Relaxed structures: NaCdP

One point defect at a time was put into NaCdP: Na vacancy; Cd vacancy; P interstitial. The perfect cell has 24 atoms. Its lattice was held, and the atoms relaxed.

NaCdP (P63mc), relaxed in r2SCAN (VASP):
{"group": "P6_3mc", "cell": {"a": 4.354, "c": 9.225}, "sites": [["Cd", "2a", 0, 0, 0.455], ["Na", "2b", "1/3", "2/3", 0.2338], ["P", "2b", "1/3", "2/3", 0.9204]]}

A neutral Na vacancy in NaCdP (P63mc), 24-atom cell, relaxed in r2SCAN (VASP):
{"group": "P3m1", "cell": {"a": 8.708, "c": 9.225}, "sites": [["Cd", "1b", "1/3", "2/3", 0.0288], ["Cd", "1b", "1/3", "2/3", 0.5461], ["Cd", "3d", 0.3255, 0.1627, 0.0597], ["Cd", "3d", 0.3278, 0.1639, 0.5361], ["Na", "1c", "2/3", "1/3", 0.7698], ["Na", "3d", 0.0095, 0.5048, 0.265], ["Na", "3d", 0.1643, 0.3285, 0.7664], ["P", "1a", 0, 0, 0.5892], ["P", "1c", "2/3", "1/3", 0.0851], ["P", "3d", 0.1694, 0.3387, 0.076], ["P", "3d", 0.5008, 0.0016, 0.5765]]}

A neutral Na vacancy in NaCdP (P63mc), 24-atom cell, relaxed in PBEsol (VASP):
{"group": "P3m1", "cell": {"a": 8.646, "c": 9.269}, "sites": [["Cd", "1b", "1/3", "2/3", 0.0281], ["Cd", "1b", "1/3", "2/3", 0.5473], ["Cd", "3d", 0.3264, 0.1632, 0.0588], ["Cd", "3d", 0.3287, 0.1644, 0.5365], ["Na", "1c", "2/3", "1/3", 0.7719], ["Na", "3d", 0.0102, 0.5051, 0.2671], ["Na", "3d", 0.1633, 0.3265, 0.7684], ["P", "1a", 0, 0, 0.5838], ["P", "1c", "2/3", "1/3", 0.0836], ["P", "3d", 0.1691, 0.3383, 0.0748], ["P", "3d", 0.5008, 0.0016, 0.5757]]}

A neutral Cd vacancy in NaCdP (P63mc), 24-atom cell, relaxed in r2SCAN (VASP):
{"group": "P3m1", "cell": {"a": 8.708, "c": 9.225}, "sites": [["Cd", "1b", "1/3", "2/3", 0.5427], ["Cd", "3d", 0.3301, 0.165, 0.0482], ["Cd", "3d", 0.3313, 0.1656, 0.5437], ["Na", "1a", 0, 0, 0.2738], ["Na", "1c", "2/3", "1/3", 0.7619], ["Na", "3d", 0.0247, 0.5123, 0.2572], ["Na", "3d", 0.1722, 0.3445, 0.774], ["P", "1a", 0, 0, 0.5888], ["P", "1c", "2/3", "1/3", 0.0715], ["P", "3d", 0.0001, 0.5001, 0.5742], ["P", "3d", 0.1649, 0.3298, 0.0835]]}

A neutral Cd vacancy in NaCdP (P63mc), 24-atom cell, relaxed in PBEsol (VASP):
{"group": "P3m1", "cell": {"a": 8.646, "c": 9.269}, "sites": [["Cd", "1a", 0, 0, 0.543], ["Cd", "3d", 0.5009, 0.0019, 0.543], ["Cd", "3d", 0.5019, 0.0037, 0.049], ["Na", "1b", "1/3", "2/3", 0.7653], ["Na", "1c", "2/3", "1/3", 0.2729], ["Na", "3d", 0.1537, 0.3074, 0.259], ["Na", "3d", 0.3229, 0.1615, 0.7757], ["P", "1b", "1/3", "2/3", 0.0714], ["P", "1c", "2/3", "1/3", 0.5856], ["P", "3d", 0.1667, 0.3333, 0.5729], ["P", "3d", 0.3344, 0.1672, 0.0815]]}

A neutral P interstitial in NaCdP (P63mc), 24-atom cell, spin-polarized, relaxed in r2SCAN (VASP):
{"group": "P3m1", "cell": {"a": 8.708, "c": 9.225}, "sites": [["Cd", "1c", "2/3", "1/3", 0.0207], ["Cd", "1c", "2/3", "1/3", 0.5827], ["Cd", "3d", 0.1619, 0.3238, 0.5293], ["Cd", "3d", 0.17, 0.3399, 0.0479], ["Na", "1a", 0, 0, 0.7644], ["Na", "1b", "1/3", "2/3", 0.2642], ["Na", "3d", 0.0231, 0.5115, 0.7647], ["Na", "3d", 0.3767, 0.1884, 0.2887], ["P", "1a", 0, 0, 0.0685], ["P", "1a", 0, 0, 0.3051], ["P", "1b", "1/3", "2/3", 0.5644], ["P", "3d", 0.3348, 0.1674, 0.6073], ["P", "3d", 0.5022, 0.0043, 0.083]]}

A neutral P interstitial in NaCdP (P63mc), 24-atom cell, spin-polarized, relaxed in PBEsol (VASP):
{"group": "P3m1", "cell": {"a": 8.646, "c": 9.269}, "sites": [["Cd", "1c", "2/3", "1/3", 0.0203], ["Cd", "1c", "2/3", "1/3", 0.585], ["Cd", "3d", 0.1608, 0.3216, 0.5217], ["Cd", "3d", 0.169, 0.3379, 0.051], ["Na", "1a", 0, 0, 0.7685], ["Na", "1b", "1/3", "2/3", 0.2627], ["Na", "3d", 0.0256, 0.5128, 0.7671], ["Na", "3d", 0.3777, 0.1889, 0.289], ["P", "1a", 0, 0, 0.0744], ["P", "1a", 0, 0, 0.3134], ["P", "1b", "1/3", "2/3", 0.5597], ["P", "3d", 0.3341, 0.1671, 0.6062], ["P", "3d", 0.5022, 0.0044, 0.0813]]}
